Relaxed structures: ScAgNiGa

The crystal structure of ScAgNiGa was changed from P63mc to F-43m, P-3m1 or P-6m2. The composition was held, and the atoms and the lattice relaxed within each structure's symmetry.

ScAgNiGa (F-43m), relaxed in PBEsol (VASP):
{"group": "F-43m", "cell": {"a": 6.245}, "sites": [["Ag", "4d", 0.25, 0.25, 0.75], ["Ga", "4b", 0, 0, 0.5], ["Ni", "4c", 0.25, 0.25, 0.25], ["Sc", "4a", 0, 0, 0]]}

ScAgNiGa (P-3m1), relaxed in PBEsol (VASP):
{"group": "P-3m1", "cell": {"a": 4.224, "c": 8.327}, "sites": [["Ag", "2d", "1/3", "2/3", 0.5988], ["Ga", "1a", 0, 0, 0], ["Ga", "1b", 0, 0, 0.5], ["Ni", "2d", "1/3", "2/3", 0.9248], ["Sc", "2d", "1/3", "2/3", 0.2232]]}

ScAgNiGa (P-6m2), relaxed in PBEsol (VASP):
{"group": "P-6m2", "cell": {"a": 4.209, "c": 8.347}, "sites": [["Ag", "2h", "1/3", "2/3", 0.1662], ["Ga", "2i", "2/3", "1/3", 0.3028], ["Ni", "2g", 0, 0, 0.3342], ["Sc", "1a", 0, 0, 0], ["Sc", "1d", "1/3", "2/3", 0.5]]}
